Relaxed structures: HfTiCl8

In HfTiCl8, every Ti atom was replaced by V, Zr or Sn. Each began in the structure of HfTiCl8, and the atoms and the lattice relaxed within its symmetry.

HfSnCl8 (P2), held on the lattice of HfTiCl8, relaxed in PBE+D3(BJ) (VASP):
{"group": "P2", "cell": {"a": 6.049, "b": 7.31, "c": 6.213, "beta": 107.99}, "sites": [["Cl", "2e", 0.2424, 0.8684, 0.762], ["Cl", "2e", 0.2426, 0.3918, 0.733], ["Cl", "2e", 0.2593, 0.6082, 0.2668], ["Cl", "2e", 0.2679, 0.1312, 0.2401], ["Hf", "1d", 0.5, 0.331, 0.5], ["Sn", "1b", 0, 0.6697, 0.5]]}
